Computed properties of SnGe2SiO8 (C2)

The starting structure is that of SiO2 (P4_12_12), with 1/2 of the Si replaced by Ge and 1/4 of the Si replaced by Sn in one ordered arrangement.

PBEsol: plane-wave DFT (VASP), gave the structure
HSE06@PBE: hybrid DFT (GPAW), at the PBEsol geometry
PET-OMat-S: machine-learned potential, relaxed for itself

Computing times, on virtual CPUs of a shared server
Method | k-points | One run
PBEsol (VASP) | 5×5×3 | not given
r2SCAN (VASP) | 5×5×3 | not given
HSE06@PBE (GPAW) | 3×3×2 | 2.2 min on 4 CPUs
PET-OMat-S | n/a | under 1 s on 1 CPU
One run is the wall time to compute the 12-atom cell from scratch, at fixed geometry with those k-points, plus any analysis of its bands, orbitals and charges, which differs between methods.

The crystal is monoclinic (C2). Its primitive cell in extended XYZ format, in Å:
12
Lattice="3.5247 3.5082 0.0013 3.5247 -3.5082 0.0013 -0.0029 0 -7.4188" pbc="T T T"
O 3.673 2.145 -5.46
O 3.258 -2.085 -1.346
O 3.373 2.145 -1.956
O 2.241 -0.245 -7.091
O 3.789 -2.085 -6.071
O 1.99 0.131 -4.124
O 4.805 -0.245 -0.325
O 5.056 0.131 -3.292
Si 3.525 -1.2 0.001
Ge 5.826 0.007 -1.716
Ge 1.22 0.007 -5.7
Sn 3.523 1.294 -3.708

At 0 K, PET-OMat-S finds no imaginary vibration in a supercell of 48 atoms.

Band gap (eV): PBEsol gives 2.91, HSE06@PBE gives 4.75
Formation energy (eV/atom): PBEsol gives −1.906
Volume per atom (Å³): PBEsol gives 15.29, PET-OMat-S gives 16.37
Bulk modulus (GPa): PET-OMat-S gives 15
Harmonic-mean electron mass (m_e): PBEsol gives 0.529

In PBEsol the gap is direct; the valence edge is mainly O p; the conduction edge is mainly O p, Sn s and O s. Local-orbital PBEsol in the program SIESTA disagrees on the volume per atom, giving 13.25 Å³. The force field rigid-ion Morse has no result, as it relaxes the crystal to another structure.